Relaxed structures: ScZr2Rh4Zn

In ScZr2Rh4Zn, one Zn atom in 4 was replaced by Li, Au or Hg. All runs used one cell of 32 atoms, in which the atoms and the lattice relaxed.

Li substituting for Zn in ScZr2Rh4Zn (R-3m), 1 in 4, relaxed in r2SCAN:
{"group": "R-3m", "cell": {"a": 9.019, "c": 22.149}, "sites": [["Li", "3a", 0, 0, 0], ["Rh", "6c", 0, 0, 0.1263], ["Rh", "6c", 0, 0, 0.3771], ["Rh", "18h", 0.0002, 0.5001, 0.1257], ["Rh", "18h", 0.0009, 0.5005, 0.3769], ["Sc", "3b", 0, 0, 0.5], ["Sc", "9d", 0, 0.5, 0.5], ["Zn", "9e", 0, 0.5, 0], ["Zr", "6c", 0, 0, 0.2554], ["Zr", "18h", 0.0002, 0.5001, 0.7447]]}

Li substituting for Zn in ScZr2Rh4Zn (R-3m), 1 in 4, relaxed in PBEsol:
{"group": "R-3m", "cell": {"a": 8.959, "c": 21.983}, "sites": [["Li", "3a", 0, 0, 0], ["Rh", "6c", 0, 0, 0.1263], ["Rh", "6c", 0, 0, 0.377], ["Rh", "18h", 0.0001, 0.5001, 0.1257], ["Rh", "18h", 0.0006, 0.5003, 0.3769], ["Sc", "3b", 0, 0, 0.5], ["Sc", "9d", 0, 0.5, 0.5], ["Zn", "9e", 0, 0.5, 0], ["Zr", "6c", 0, 0, 0.2553], ["Zr", "18h", 0.0002, 0.5001, 0.7448]]}

Au substituting for Zn in ScZr2Rh4Zn (R-3m), 1 in 4, relaxed in r2SCAN:
{"group": "R-3m", "cell": {"a": 9.04, "c": 22.176}, "sites": [["Au", "3a", 0, 0, 0], ["Rh", "6c", 0, 0, 0.1289], ["Rh", "6c", 0, 0, 0.3774], ["Rh", "18h", 0.0022, 0.5011, 0.1259], ["Rh", "18h", 0.0096, 0.5048, 0.3787], ["Sc", "3b", 0, 0, 0.5], ["Sc", "9d", 0, 0.5, 0.5], ["Zn", "9e", 0, 0.5, 0], ["Zr", "6c", 0, 0, 0.2548], ["Zr", "18h", 0.0029, 0.5015, 0.7436]]}

Au substituting for Zn in ScZr2Rh4Zn (R-3m), 1 in 4, relaxed in PBEsol:
{"group": "R-3m", "cell": {"a": 8.981, "c": 22.008}, "sites": [["Au", "3b", 0, 0, 0.5], ["Rh", "6c", 0, 0, 0.1227], ["Rh", "6c", 0, 0, 0.3711], ["Rh", "18h", 0.002, 0.501, 0.6259], ["Rh", "18h", 0.0092, 0.5046, 0.8787], ["Sc", "3a", 0, 0, 0], ["Sc", "9e", 0, 0.5, 0], ["Zn", "9d", 0, 0.5, 0.5], ["Zr", "6c", 0, 0, 0.2454], ["Zr", "18h", 0.003, 0.5015, 0.2437]]}

Hg substituting for Zn in ScZr2Rh4Zn (R-3m), 1 in 4, relaxed in r2SCAN:
{"group": "R-3m", "cell": {"a": 9.054, "c": 22.239}, "sites": [["Hg", "3a", 0, 0, 0], ["Rh", "6c", 0, 0, 0.1288], ["Rh", "6c", 0, 0, 0.3772], ["Rh", "18h", 0.0018, 0.5009, 0.126], ["Rh", "18h", 0.0085, 0.5042, 0.3783], ["Sc", "3b", 0, 0, 0.5], ["Sc", "9d", 0, 0.5, 0.5], ["Zn", "9e", 0, 0.5, 0], ["Zr", "6c", 0, 0, 0.2548], ["Zr", "18h", 0.0009, 0.5004, 0.2554]]}

Hg substituting for Zn in ScZr2Rh4Zn (R-3m), 1 in 4, relaxed in PBEsol:
{"group": "R-3m", "cell": {"a": 8.993, "c": 22.073}, "sites": [["Hg", "3b", 0, 0, 0.5], ["Rh", "6c", 0, 0, 0.1228], ["Rh", "6c", 0, 0, 0.3712], ["Rh", "18h", 0.0017, 0.5009, 0.626], ["Rh", "18h", 0.0083, 0.5041, 0.8783], ["Sc", "3a", 0, 0, 0], ["Sc", "9e", 0, 0.5, 0], ["Zn", "9d", 0, 0.5, 0.5], ["Zr", "6c", 0, 0, 0.2454], ["Zr", "18h", 0.0007, 0.5003, 0.7553]]}
